Relaxed structures: Al2O3

A uniaxial stress strained Al2O3 along [11-20]. Positive strain is tensile. The atoms and the rest of the lattice relaxed, so that the only stress is the imposed one.

Al2O3 (R3m), -1.5% uniaxial strain along [11-20], relaxed in PBE (VASP):
{"group": "Cm", "cell": {"a": 5.3, "b": 2.989, "c": 6.098, "beta": 106.64}, "sites": [["Al", "2a", 0.1926, 0.5, 0.0795], ["Al", "2a", 0.194, 0, 0.579], ["O", "2a", 0.0241, 0, 0.0845], ["O", "2a", 0.0852, 0.5, 0.7466], ["O", "2a", 0.3071, 0.5, 0.4194]]}

Al2O3 (R3m), -0.75% uniaxial strain along [11-20], relaxed in PBE (VASP):
{"group": "Cm", "cell": {"a": 5.278, "b": 3.012, "c": 6.095, "beta": 106.68}, "sites": [["Al", "2a", 0.1929, 0.5, 0.0795], ["Al", "2a", 0.1935, 0, 0.5789], ["O", "2a", 0.0261, 0, 0.0845], ["O", "2a", 0.0837, 0.5, 0.7465], ["O", "2a", 0.3068, 0.5, 0.4195]]}

Al2O3 (R3m), +0.75% uniaxial strain along [11-20], relaxed in PBE (VASP):
{"group": "Cm", "cell": {"a": 5.235, "b": 3.058, "c": 6.087, "beta": 106.75}, "sites": [["Al", "2a", 0.1924, 0, 0.5788], ["Al", "2a", 0.1935, 0.5, 0.0796], ["O", "2a", 0.0303, 0, 0.0846], ["O", "2a", 0.0806, 0.5, 0.7463], ["O", "2a", 0.3062, 0.5, 0.4197]]}

Al2O3 (R3m), +1.5% uniaxial strain along [11-20], relaxed in PBE (VASP):
{"group": "Cm", "cell": {"a": 5.213, "b": 3.08, "c": 6.082, "beta": 106.78}, "sites": [["Al", "2a", 0.1917, 0, 0.5787], ["Al", "2a", 0.1939, 0.5, 0.0796], ["O", "2a", 0.0326, 0, 0.0847], ["O", "2a", 0.0791, 0.5, 0.7462], ["O", "2a", 0.3058, 0.5, 0.4198]]}

Al2O3 (R3m), +1.5% uniaxial strain along [11-20], other dimensions held, relaxed in PBE (VASP):
{"group": "Cm", "cell": {"a": 5.256, "b": 3.08, "c": 6.091, "beta": 106.72}, "sites": [["Al", "2a", 0.1921, 0, 0.5786], ["Al", "2a", 0.1937, 0.5, 0.0796], ["O", "2a", 0.031, 0, 0.0847], ["O", "2a", 0.0799, 0.5, 0.7461], ["O", "2a", 0.3063, 0.5, 0.42]]}
